Orthorhombic ZrCrSi2 from first principles

The starting structure is that of HfFeSi2 (Immm), with Fe replaced by Cr, and Hf replaced by Zr.

VASP relaxed the atoms and the lattice in PBE, with PBE PAW potentials (Si, Cr_pv, Zr_sv), a 520 eV cutoff, Gaussian smearing of 0.1 eV and 5×5×5 k-points along the computed cell's own vectors. The spins are collinear and spin–orbit coupling is left out, so no moment has an orbital part. An atom's moment is the part within a sphere round it, so the atoms' moments needn't add up to the cell's.

Computing times, on virtual CPUs of a shared Intel Xeon server
Method | k-points | Work | Runs | Total CPU time
PBE (VASP) | 5×5×5 | 1 cell of 24 atoms, relaxed | 4 | 6.6 h
A total includes any relaxation, mostly from another method's geometry, and further runs for band edges, spin states, other properties or references, whose cells and meshes can differ.

The PBE formation energy is against the pure elements, each relaxed by the same method, and has no fitted corrections. In a test on known compounds, such values lay typically 0.05 eV per atom from measured enthalpies, and over 0.18 in one case of ten. It doesn't show whether the crystal is stable against other compounds.

The crystal is orthorhombic, Immm (No. 71), with a = 5.100 Å, b = 8.016 Å, c = 17.481 Å. These and the sites are of the conventional cell, and the computed one has 24 atoms.

Element | Site | Position | Spin moment in PBE (μB)
Si | 8l | 0, 0.1490, 0.1362 | 0.00
Si | 4j | 1/2, 0, 0.2021 | 0.00
Si | 4e | 0.2549, 0, 0 | 0.00
Si | 4f | 0.2436, 0, 1/2 | 0.00
Si | 4i | 0, 0, 0.2907 | 0.00
Cr | 4g | 0, 1/4, 0 | 0.00
Cr | 8k | 1/4, 1/4, 1/4 | 0.00
Zr | 8l | 0, 0.2430, 0.4063 | 0.00
Zr | 4j | 0, 1/2, 0.1407 | 0.00

Property | Method and value
Net spin moment of the 24-atom cell | PBE gives 0.01 μB
Formation energy | PBE gives −0.618 eV/atom
Volume | PBE gives 14.89 Å³ per atom

In PBE the state given has no atom with a moment of 0.1 μB or more, and no gap or one of under 0.1 eV. Its spins started with sizes of 3 μB on Cr. The crystal was first relaxed from a start with parallel spins, and two other patterns of signs were then tried at that geometry. Both ended with much the same moments as the first. An order that wasn't tried may lie lower. The relaxation kept the symmetry of the atoms and their starting spins. Any distortions of under 0.02 Å were then averaged out.